Relaxed structures: SrRhF6

Films of SrRhF6 with (11-20) faces were cut to different thicknesses. Each has the bulk's composition, and bare surfaces. The in-plane lattice was held at the bulk's, and all atoms relaxed.

SrRhF6 (R-3m), spin-polarized, relaxed in r2SCAN+D3(BJ):
{"group": "R-3m", "cell": {"a": 7.187, "c": 6.939}, "sites": [["F", "18h", 0.0917, 0.5458, 0.3363], ["Rh", "3b", 0, 0, 0.5], ["Sr", "3a", 0, 0, 0]]}

The (11-20) surface of SrRhF6 (R-3m), 3.6 Å film, spin-polarized, relaxed in r2SCAN:
8
Lattice="4.7679 0.0087 0 -1.396 6.0757 0 0 0 15.5995" pbc="T T F"
F 3.432 0.937 6.511
F -0.06 5.147 6.511
Rh 2.384 0.004 7.8
F 1.318 1.659 7.8
Sr -0.698 3.038 7.8
F 2.054 4.425 7.8
F 3.432 0.937 9.089
F -0.06 5.147 9.089

The (11-20) surface of SrRhF6 (R-3m), 3.6 Å film, spin-polarized, relaxed in PBEsol:
8
Lattice="4.7635 0 0 -1.4058 6.0589 0 0 0 15.5995" pbc="T T F"
F 3.397 0.981 6.511
F -0.04 5.078 6.511
Rh 2.382 0 7.8
F 1.254 1.588 7.8
Sr -0.703 3.029 7.8
F 2.104 4.471 7.8
F 3.397 0.981 9.089
F -0.04 5.078 9.089

The (11-20) surface of SrRhF6 (R-3m), 3.6 Å film, spin-polarized, relaxed in r2SCAN+D3(BJ):
8
Lattice="4.7504 0.0115 0 -1.3872 6.0571 0 0 0 15.5995" pbc="T T F"
F 3.43 0.929 6.51
F -0.067 5.139 6.51
Rh 2.375 0.006 7.8
F 1.326 1.668 7.8
Sr -0.694 3.029 7.8
F 2.037 4.4 7.8
F 3.43 0.929 9.089
F -0.067 5.139 9.089

The (11-20) surface of SrRhF6 (R-3m), 7.2 Å film, spin-polarized, relaxed in r2SCAN:
16
Lattice="4.7679 0.0087 0 -1.396 6.0757 0 0 0 19.2078" pbc="T T F"
F 3.55 0.832 6.445
F -0.178 5.253 6.445
F 1.461 1.731 7.649
F 1.911 4.353 7.649
Rh 2.384 0.004 7.656
Sr -0.698 3.038 8.001
F 3.515 0.763 9.031
F -0.143 5.321 9.031
F 0.555 2.284 10.177
F 2.817 3.801 10.177
Sr 0 0 11.207
F 2.609 1.315 11.559
Rh 1.686 3.042 11.552
F 0.763 4.769 11.559
F 0.52 2.215 12.762
F 2.852 3.87 12.762

The (11-20) surface of SrRhF6 (R-3m), 7.2 Å film, spin-polarized, relaxed in PBEsol:
16
Lattice="4.7635 0 0 -1.4058 6.0589 0 0 0 19.2078" pbc="T T F"
F 3.531 0.86 6.446
F -0.174 5.199 6.446
Rh 2.382 0 7.668
F 1.435 1.689 7.666
F 1.923 4.37 7.666
Sr -0.703 3.029 8.011
F 3.524 0.774 9.03
F -0.166 5.284 9.03
F 0.537 2.255 10.178
F 2.821 3.804 10.178
Sr 0 0 11.197
F 2.626 1.34 11.542
Rh 1.679 3.029 11.539
F 0.732 4.719 11.542
F 0.529 2.169 12.761
F 2.829 3.889 12.761

The (11-20) surface of SrRhF6 (R-3m), 7.2 Å film, spin-polarized, relaxed in r2SCAN+D3(BJ):
16
Lattice="4.7504 0.0115 0 -1.3872 6.0571 0 0 0 19.2078" pbc="T T F"
F 3.543 0.831 6.448
F -0.179 5.237 6.448
Rh 2.375 0.006 7.659
F 1.458 1.734 7.651
F 1.905 4.335 7.651
Sr -0.694 3.029 8
F 3.505 0.762 9.035
F -0.142 5.307 9.035
F 0.552 2.278 10.173
F 2.811 3.79 10.173
Sr 0 0 11.208
Rh 1.682 3.034 11.549
F 2.599 1.307 11.557
F 0.764 4.762 11.557
F 0.514 2.209 12.76
F 2.849 3.86 12.76

The (11-20) surface of SrRhF6 (R-3m), 10.8 Å film, spin-polarized, relaxed in r2SCAN:
24
Lattice="4.7679 0.0087 0 -1.396 6.0757 0 0 0 22.8161" pbc="T T F"
F 3.556 0.82 6.428
F -0.184 5.264 6.428
Rh 2.384 0.004 7.646
F 1.485 1.739 7.632
F 1.887 4.345 7.632
Sr -0.698 3.038 7.952
F 3.518 0.743 9.014
F -0.146 5.341 9.014
F 0.461 2.302 10.115
F 2.911 3.783 10.115
Sr 0 0 11.408
F 2.482 1.313 11.408
Rh 1.686 3.042 11.408
F 0.89 4.771 11.408
F 0.461 2.302 12.701
F 2.911 3.783 12.701
F 3.518 0.743 13.802
F -0.146 5.341 13.802
Sr -0.698 3.038 14.864
Rh 2.384 0.004 15.17
F 1.485 1.739 15.184
F 1.887 4.345 15.184
F 3.556 0.82 16.388
F -0.184 5.264 16.388

The (11-20) surface of SrRhF6 (R-3m), 10.8 Å film, spin-polarized, relaxed in PBEsol:
24
Lattice="4.7635 0 0 -1.4058 6.0589 0 0 0 22.8161" pbc="T T F"
F 3.533 0.842 6.4
F -0.175 5.217 6.4
Rh 2.382 0 7.631
F 1.451 1.695 7.623
F 1.907 4.364 7.623
Sr -0.703 3.029 7.973
F 3.522 0.758 8.98
F -0.164 5.301 8.98
F 0.463 2.287 10.111
F 2.895 3.772 10.111
Sr 0 0 11.408
F 2.491 1.292 11.408
Rh 1.679 3.029 11.408
F 0.866 4.767 11.408
F 0.463 2.287 12.705
F 2.895 3.772 12.705
F 3.522 0.758 13.836
F -0.164 5.301 13.836
Sr -0.703 3.029 14.843
Rh 2.382 0 15.185
F 1.451 1.695 15.193
F 1.907 4.364 15.193
F 3.533 0.842 16.416
F -0.175 5.217 16.416

The (11-20) surface of SrRhF6 (R-3m), 10.8 Å film, spin-polarized, relaxed in r2SCAN+D3(BJ):
24
Lattice="4.7504 0.0115 0 -1.3872 6.0571 0 0 0 22.8161" pbc="T T F"
F 3.549 0.819 6.44
F -0.186 5.25 6.44
F 1.483 1.742 7.644
F 1.88 4.327 7.644
Rh 2.375 0.006 7.659
Sr -0.694 3.029 7.957
F 3.509 0.741 9.027
F -0.146 5.328 9.027
F 0.459 2.294 10.116
F 2.904 3.775 10.116
Sr 0 0 11.408
F 2.477 1.307 11.408
Rh 1.682 3.034 11.408
F 0.886 4.762 11.408
F 0.459 2.294 12.7
F 2.904 3.775 12.7
F 3.509 0.741 13.789
F -0.146 5.328 13.789
Sr -0.694 3.029 14.859
Rh 2.375 0.006 15.157
F 1.483 1.742 15.172
F 1.88 4.327 15.172
F 3.549 0.819 16.376
F -0.186 5.25 16.376
